Relaxed structures: Sr3NiPbO6

In Sr3NiPbO6, one O atom in 24 was replaced by F, S or Se. All runs used one cell of 44 atoms, in which the atoms and the lattice relaxed.

Sr3NiPbO6 (R-3c), spin-polarized, relaxed in HSE06:
{"group": "R-3c", "cell": {"a": 9.703, "c": 11.325}, "sites": [["Ni", "6b", 0, 0, 0], ["O", "36f", 0.0198, 0.1754, 0.3825], ["Pb", "6a", 0, 0, 0.25], ["Sr", "18e", 0, 0.3719, 0.25]]}

Sr3NiPbO6 (R-3c), spin-polarized, relaxed in PBEsol:
{"group": "R-3c", "cell": {"a": 9.595, "c": 11.407}, "sites": [["Ni", "6b", 0, 0, 0], ["O", "36f", 0.0202, 0.1771, 0.3858], ["Pb", "6a", 0, 0, 0.25], ["Sr", "18e", 0, 0.3725, 0.25]]}

Sr3NiPbO6 (R-3c), spin-polarized, relaxed in r2SCAN:
{"group": "R-3c", "cell": {"a": 9.693, "c": 11.385}, "sites": [["Ni", "6b", 0, 0, 0], ["O", "36f", 0.0202, 0.1763, 0.3842], ["Pb", "6a", 0, 0, 0.25], ["Sr", "18e", 0, 0.3725, 0.25]]}

F substituting for O in Sr3NiPbO6 (R-3c), 1 in 24, spin-polarized, relaxed in HSE06:
44
Lattice="4.8588 -2.7857 7.5964 -4.8648 -2.7777 7.603 0.0099 -5.6294 -7.6237" pbc="T T T"
Pb 0.041 -5.679 -4.869
O -0.985 -6.909 -3.164
O 1.642 -5.735 -3.163
F -0.748 -3.891 -3.032
Ni 0.039 -5.678 -1.871
O 0.674 -7.096 -0.551
O -1.59 -5.451 -0.573
O 0.943 -4.317 -0.574
Sr 1.811 -8.727 0.935
Sr -3.602 -5.615 0.932
Pb -0.001 -5.605 0.949
Sr 1.816 -2.485 0.902
O -3.168 -8.277 1.196
O 3.893 -7.051 1.24
O -0.66 -1.545 1.249
O 0.674 -4.131 2.45
O 0.955 -6.912 2.459
O -1.604 -5.764 2.457
Sr -1.265 -8.407 2.825
Sr 3.03 -5.241 2.783
Sr -1.805 -3.106 2.861
Ni 0.011 -5.598 3.796
Sr 1.781 -8.1 4.744
Sr -3.007 -5.901 4.757
Sr 1.249 -2.793 4.755
O -0.634 -7.062 5.134
O 1.607 -5.417 5.138
O -0.952 -4.296 5.123
O 0.655 -9.728 6.204
O -3.917 -4.096 6.224
O 3.25 -2.954 6.236
Sr -1.791 -8.715 6.628
Pb 0.013 -5.59 6.642
Sr -1.808 -2.472 6.648
Sr 3.593 -5.557 6.712
O -0.964 -6.88 8.145
O -0.624 -4.121 8.138
O 1.598 -5.785 8.17
Ni -0.004 -5.59 9.483
O 0.627 -7.087 10.827
O -1.625 -5.404 10.82
O 0.942 -4.286 10.828
Pb -0.015 -5.589 12.327
Ni 0.004 -5.565 15.156

F substituting for O in Sr3NiPbO6 (R-3c), 1 in 24, spin-polarized, relaxed in PBEsol:
44
Lattice="4.8079 -2.7714 7.6661 -4.7981 -2.7603 7.6639 0.0047 -5.5457 -7.6704" pbc="T T T"
Pb 0.026 -5.581 -4.878
O -0.976 -6.835 -3.118
O 1.631 -5.688 -3.12
F -0.733 -3.799 -3.068
Ni 0.052 -5.64 -1.865
O 0.668 -7.032 -0.577
O -1.576 -5.383 -0.61
O 0.943 -4.265 -0.61
Sr -3.563 -5.55 0.946
Sr 1.792 -2.45 0.922
Sr 1.803 -8.634 0.961
Pb -0.002 -5.541 0.975
O -3.125 -8.161 1.197
O 3.838 -6.969 1.204
O -0.658 -1.536 1.233
O 0.958 -6.847 2.527
O -1.599 -5.702 2.527
O 0.67 -4.068 2.518
Sr 2.999 -5.187 2.809
Sr -1.24 -8.316 2.87
Sr -1.779 -3.074 2.891
Ni 0.014 -5.542 3.84
Sr 1.78 -8.005 4.798
Sr -2.973 -5.851 4.799
Sr 1.234 -2.773 4.792
O -0.629 -7.006 5.142
O 1.608 -5.369 5.147
O -0.943 -4.248 5.139
O 0.668 -9.61 6.313
O -3.856 -4.074 6.322
O 3.2 -2.94 6.331
Sr -1.761 -8.627 6.692
Pb 0.019 -5.538 6.706
Sr -1.788 -2.46 6.708
Sr 3.564 -5.513 6.769
O -0.947 -6.828 8.264
O 1.601 -5.731 8.285
O -0.622 -4.075 8.262
Ni 0.008 -5.541 9.571
O 0.649 -7.031 10.892
O -1.602 -5.363 10.879
O 0.953 -4.241 10.891
Pb 0 -5.548 12.44
Ni 0.011 -5.524 15.299

F substituting for O in Sr3NiPbO6 (R-3c), 1 in 24, spin-polarized, relaxed in r2SCAN:
44
Lattice="4.8524 -2.7858 7.6425 -4.8529 -2.7774 7.6459 0.0075 -5.6153 -7.6633" pbc="T T T"
Pb 0.035 -5.659 -4.888
O -0.986 -6.9 -3.157
O 1.643 -5.737 -3.156
F -0.736 -3.881 -3.049
Ni 0.042 -5.675 -1.879
O 0.671 -7.092 -0.571
O -1.594 -5.436 -0.597
O 0.947 -4.306 -0.596
Sr 1.814 -8.719 0.945
Sr -3.602 -5.606 0.938
Sr 1.815 -2.476 0.913
Pb -0.003 -5.595 0.958
O -3.163 -8.25 1.195
O 3.878 -7.039 1.223
O -0.659 -1.544 1.245
O 0.961 -6.907 2.494
O -1.609 -5.757 2.494
O 0.672 -4.115 2.486
Sr -1.254 -8.395 2.848
Sr 3.025 -5.235 2.805
Sr -1.802 -3.106 2.88
Ni 0.012 -5.591 3.82
Sr 1.791 -8.082 4.775
Sr -3.005 -5.903 4.784
Sr 1.242 -2.789 4.78
O -0.634 -7.061 5.143
O 1.618 -5.414 5.144
O -0.951 -4.286 5.137
O 0.66 -9.707 6.266
O -3.903 -4.098 6.283
O 3.237 -2.957 6.295
Sr -1.787 -8.707 6.671
Pb 0.017 -5.585 6.682
Sr -1.807 -2.469 6.688
Sr 3.595 -5.555 6.75
O -0.961 -6.88 8.215
O 1.606 -5.777 8.241
O -0.627 -4.111 8.213
Ni -0.001 -5.585 9.541
O 0.634 -7.089 10.876
O -1.625 -5.4 10.865
O 0.951 -4.278 10.876
Pb -0.011 -5.585 12.402
Ni 0.006 -5.562 15.25

S substituting for O in Sr3NiPbO6 (R-3c), 1 in 24, spin-polarized, relaxed in HSE06:
44
Lattice="4.8954 -2.8184 7.6099 -4.92 -2.8158 7.6264 0.0146 -5.6525 -7.6248" pbc="T T T"
Pb 0.055 -5.741 -4.825
O -0.913 -6.997 -3.258
O 1.659 -5.908 -3.241
S -0.673 -3.972 -3.243
Ni 0.05 -5.724 -1.865
O 0.658 -7.182 -0.556
O -1.626 -5.531 -0.514
O 1.002 -4.418 -0.484
Sr 1.813 -2.475 0.899
Sr 1.81 -8.753 0.98
Sr -3.657 -5.66 1.01
Pb -0.044 -5.666 0.963
O 3.942 -7.181 1.238
O -3.281 -8.325 1.333
O -0.654 -1.501 1.32
O 0.933 -6.928 2.458
O -1.627 -5.824 2.498
O 0.617 -4.141 2.466
Sr 2.934 -5.196 2.555
Sr -1.286 -8.487 2.863
Sr -1.816 -3.132 2.874
Ni -0.004 -5.631 3.824
Sr 1.689 -8.159 4.783
Sr -2.931 -5.889 4.797
Sr 1.271 -2.849 4.76
O -0.67 -7.121 5.155
O 1.559 -5.459 5.221
O -0.964 -4.32 5.156
O 0.657 -9.846 6.24
O 3.304 -3.008 6.236
O -3.939 -4.146 6.303
Sr -1.817 -8.828 6.624
Pb -0.004 -5.622 6.687
Sr -1.825 -2.493 6.653
Sr 3.586 -5.556 6.804
O -0.927 -6.958 8.148
O 1.606 -5.758 8.22
O -0.715 -4.17 8.177
Ni 0.006 -5.608 9.524
O 0.769 -7.031 10.848
O -1.632 -5.527 10.833
O 0.879 -4.269 10.865
Pb -0.016 -5.686 12.356
Ni -0.02 -5.624 15.199

S substituting for O in Sr3NiPbO6 (R-3c), 1 in 24, spin-polarized, relaxed in PBEsol:
44
Lattice="4.8388 -2.7789 7.6651 -4.8549 -2.7782 7.6757 0.0087 -5.5886 -7.682" pbc="T T T"
Pb 0.058 -5.676 -4.871
O -0.915 -6.928 -3.229
O 1.656 -5.817 -3.212
S -0.671 -3.952 -3.216
Ni 0.037 -5.637 -1.891
O 0.662 -7.089 -0.604
O -1.63 -5.456 -0.562
O 0.974 -4.324 -0.54
Sr 1.79 -8.655 0.974
Sr -3.622 -5.59 1.001
Pb -0.044 -5.592 0.962
O 3.89 -7.075 1.228
O -3.212 -8.218 1.282
O -0.656 -1.5 1.293
O 0.927 -6.865 2.508
O -1.623 -5.742 2.547
O 0.621 -4.077 2.506
Sr 2.92 -5.137 2.615
Sr -1.262 -8.379 2.874
Sr -1.804 -3.095 2.897
Ni 0.006 -5.561 3.843
Sr 1.669 -8.069 4.807
Sr -2.888 -5.832 4.826
Sr 1.249 -2.802 4.795
O -0.658 -7.045 5.153
O 1.577 -5.397 5.194
O -0.943 -4.248 5.15
O 0.644 -9.709 6.323
O 3.239 -2.97 6.339
O -3.878 -4.102 6.37
Sr -1.8 -8.716 6.676
Pb 0.012 -5.549 6.724
Sr -1.803 -2.451 6.7
Sr 3.563 -5.501 6.863
O -0.942 -6.868 8.231
O 1.602 -5.706 8.311
O -0.68 -4.087 8.268
Sr -3.047 -5.221 8.583
Ni 0.003 -5.538 9.583
O 0.707 -6.983 10.865
O -1.631 -5.417 10.866
O 0.904 -4.228 10.902
Pb -0.025 -5.618 12.442
Ni -0.011 -5.55 15.304

S substituting for O in Sr3NiPbO6 (R-3c), 1 in 24, spin-polarized, relaxed in r2SCAN:
44
Lattice="4.8875 -2.8124 7.6494 -4.9124 -2.8115 7.6655 0.0132 -5.6464 -7.6657" pbc="T T T"
Pb 0.058 -5.737 -4.855
O -0.918 -6.995 -3.25
O 1.666 -5.891 -3.235
S -0.674 -3.976 -3.242
Ni 0.043 -5.705 -1.88
O 0.663 -7.169 -0.58
O -1.636 -5.518 -0.539
O 0.994 -4.392 -0.511
Sr 1.811 -8.748 0.98
Sr -3.662 -5.652 1.009
Pb -0.045 -5.657 0.964
O 3.933 -7.164 1.233
O -3.265 -8.31 1.313
O -0.657 -1.507 1.311
O 0.934 -6.929 2.491
O -1.633 -5.813 2.527
O 0.617 -4.128 2.492
Sr 2.935 -5.188 2.586
Sr -1.275 -8.472 2.874
Sr -1.822 -3.132 2.892
Ni -0.001 -5.623 3.841
Sr 1.689 -8.151 4.806
Sr -2.925 -5.894 4.823
Sr 1.261 -2.84 4.787
O -0.667 -7.118 5.162
O 1.571 -5.45 5.218
O -0.962 -4.305 5.161
O 0.65 -9.824 6.295
O -3.927 -4.144 6.35
O 3.286 -3.005 6.298
Sr -1.821 -8.817 6.661
Pb 0.002 -5.612 6.717
Sr -1.826 -2.483 6.689
Sr 3.592 -5.558 6.846
O -0.943 -6.943 8.203
O -0.701 -4.146 8.238
O 1.608 -5.763 8.279
Sr -3.091 -5.281 8.573
Ni 0.003 -5.6 9.57
O 0.739 -7.041 10.875
O -1.642 -5.497 10.869
O 0.896 -4.272 10.902
Pb -0.023 -5.681 12.42
Ni -0.02 -5.615 15.278

Se substituting for O in Sr3NiPbO6 (R-3c), 1 in 24, spin-polarized, relaxed in HSE06:
44
Lattice="4.9054 -2.8215 7.6285 -4.9568 -2.8291 7.6581 0.0192 -5.6645 -7.6483" pbc="T T T"
Pb 0.067 -5.77 -4.846
O -0.911 -7.015 -3.26
Se -0.688 -3.903 -3.275
O 1.672 -5.951 -3.242
Ni 0.063 -5.765 -1.857
O 0.64 -7.223 -0.553
O -1.644 -5.549 -0.502
O 1.025 -4.468 -0.448
Sr 1.81 -2.462 0.884
Sr 1.8 -8.756 1
Sr -3.687 -5.685 1.04
Pb -0.074 -5.691 0.971
O 3.935 -7.192 1.192
O -3.314 -8.35 1.347
O -0.652 -1.503 1.328
Sr 2.877 -5.184 2.434
O 0.915 -6.936 2.466
O -1.645 -5.847 2.517
O 0.587 -4.146 2.476
Sr -1.315 -8.514 2.881
Sr -1.817 -3.131 2.894
Ni -0.012 -5.644 3.843
Sr 1.647 -8.186 4.809
Sr -2.905 -5.88 4.825
Sr 1.281 -2.874 4.771
O -0.687 -7.137 5.17
O -0.968 -4.327 5.175
O 1.54 -5.479 5.269
O 3.322 -3.024 6.237
O 0.644 -9.888 6.251
O -3.96 -4.171 6.345
Sr -1.832 -8.868 6.627
Pb -0.015 -5.629 6.721
Sr -1.841 -2.504 6.672
Sr 3.567 -5.543 6.872
O -0.916 -6.982 8.159
O -0.758 -4.192 8.207
O 1.597 -5.739 8.267
Ni -0.005 -5.614 9.561
O 0.814 -7.011 10.891
O -1.654 -5.579 10.857
O 0.831 -4.259 10.904
Pb -0.036 -5.721 12.39
Ni -0.046 -5.636 15.24

Se substituting for O in Sr3NiPbO6 (R-3c), 1 in 24, spin-polarized, relaxed in PBEsol:
44
Lattice="4.8504 -2.7834 7.691 -4.8806 -2.7898 7.708 0.0095 -5.5949 -7.7075" pbc="T T T"
Pb 0.072 -5.698 -4.898
O -0.908 -6.939 -3.225
O 1.667 -5.84 -3.207
Se -0.695 -3.882 -3.244
Ni 0.049 -5.673 -1.881
O 0.659 -7.117 -0.597
O -1.646 -5.477 -0.55
O 0.978 -4.356 -0.515
Sr 1.786 -8.656 0.993
Sr -3.645 -5.607 1.026
Pb -0.07 -5.612 0.972
O 3.892 -7.083 1.196
O -3.228 -8.237 1.287
O -0.656 -1.503 1.301
O 0.913 -6.871 2.52
Sr 2.875 -5.117 2.513
O 0.598 -4.08 2.515
O -1.636 -5.757 2.571
Sr -1.282 -8.402 2.893
Sr -1.809 -3.092 2.923
Ni 0.005 -5.572 3.864
Sr 1.63 -8.1 4.836
Sr 1.258 -2.819 4.812
Sr -2.856 -5.83 4.858
O -0.665 -7.059 5.176
O 1.568 -5.415 5.238
O -0.942 -4.252 5.172
O 0.632 -9.746 6.341
O -3.889 -4.122 6.407
O 3.256 -2.988 6.355
Sr -1.812 -8.748 6.689
Sr -1.812 -2.46 6.725
Pb 0.011 -5.553 6.758
Sr 3.557 -5.498 6.946
O -0.942 -6.878 8.243
O -0.698 -4.099 8.304
O 1.598 -5.703 8.359
Sr -3.07 -5.222 8.602
Ni -0.001 -5.542 9.622
O 0.733 -6.974 10.897
O -1.647 -5.448 10.896
O 0.88 -4.231 10.945
Pb -0.04 -5.657 12.483
Ni -0.024 -5.563 15.353

Se substituting for O in Sr3NiPbO6 (R-3c), 1 in 24, spin-polarized, relaxed in r2SCAN:
44
Lattice="4.8973 -2.8158 7.6705 -4.9447 -2.8244 7.6974 0.0162 -5.6546 -7.6892" pbc="T T T"
Pb 0.07 -5.762 -4.877
Se -0.694 -3.905 -3.273
O -0.914 -7.01 -3.249
O 1.677 -5.922 -3.234
Ni 0.055 -5.743 -1.871
O 0.652 -7.203 -0.575
O -1.654 -5.538 -0.527
O 1.008 -4.433 -0.479
Sr 1.803 -8.751 0.998
Sr -3.689 -5.672 1.037
Pb -0.074 -5.679 0.974
O 3.93 -7.172 1.194
O -3.291 -8.332 1.324
O -0.656 -1.509 1.319
O 0.918 -6.936 2.5
O -1.649 -5.832 2.549
Sr 2.882 -5.172 2.474
O 0.59 -4.131 2.501
Sr -1.3 -8.497 2.892
Sr -1.826 -3.13 2.915
Ni -0.008 -5.635 3.861
Sr 1.649 -8.177 4.834
Sr 1.269 -2.861 4.8
Sr -2.899 -5.889 4.854
O -0.681 -7.133 5.18
O -0.965 -4.31 5.182
O 1.554 -5.468 5.265
O 0.637 -9.862 6.31
O 3.302 -3.022 6.304
O -3.945 -4.167 6.388
Sr -1.836 -8.852 6.668
Sr -1.841 -2.493 6.71
Pb -0.007 -5.617 6.751
Sr 3.58 -5.552 6.92
O -0.939 -6.96 8.213
O 1.601 -5.751 8.325
O -0.733 -4.162 8.271
Sr -3.123 -5.282 8.592
Ni -0.005 -5.605 9.608
O 0.776 -7.026 10.912
O -1.662 -5.539 10.895
O 0.86 -4.268 10.943
Pb -0.042 -5.717 12.457
Ni -0.042 -5.627 15.322
